Tetragonal CdSc2O4 from first principles

CdSc2O4 was built from CdAl2S4 (I-4) by replacing Al by Sc, then replacing S by O.

r2SCAN: meta-GGA DFT (VASP), gave the structure
PBE: plane-wave DFT (VASP), relaxed for itself
SevenNet-l3i5: machine-learned potential, relaxed for itself

Computing times, on virtual CPUs of a shared server
Method | k-points | One run
r2SCAN (VASP) | 7×7×7 | 3.8 min on 2 CPUs
PBE (VASP) | 7×7×7 | 3 min on 1 CPU
SevenNet-l3i5 | n/a | under 1 s on 1 CPU
One run is the wall time to compute the 7-atom cell from scratch, at fixed geometry with those k-points, plus any analysis of its bands, orbitals and charges, which differs between methods.

The crystal is tetragonal (I-4). Its primitive cell in JSON:
{"lattice_angstrom": [[2.5001, -2.5001, -4.776], [-2.5001, 2.5001, -4.776], [2.5001, 2.5001, 4.776]], "species": ["Sc", "Sc", "O", "O", "O", "O", "Cd"], "fractional": [[0.75, 0.25, 0.5], [0.5, 0.5, 0.0], [0.4212, 0.8837, 0.0731], [0.8106, 0.3481, 0.9269], [0.6519, 0.5788, 0.4625], [0.1163, 0.1894, 0.5375], [0.0, 0.0, 0.0]]}

Sc has 4 O at 1.98 to 1.99 Å; Cd has 4 O at 2.21 Å.

Property | r2SCAN | PBE | SevenNet-l3i5
Band gap (eV) | 3.28 | 2.75 | n/a
Formation energy (eV/atom) | −2.822 | −2.610 | −2.589
Volume per atom (Å³) | 17.06 | 17.45 | 17.54
Bulk modulus (GPa) | n/a | n/a | 68
Harmonic-mean electron mass (m_e) | 0.597 | 0.624 | n/a

In r2SCAN the gap is indirect; the valence edge is mainly O p.

At 0 K, SevenNet-l3i5 finds no imaginary vibration in a supercell of 56 atoms.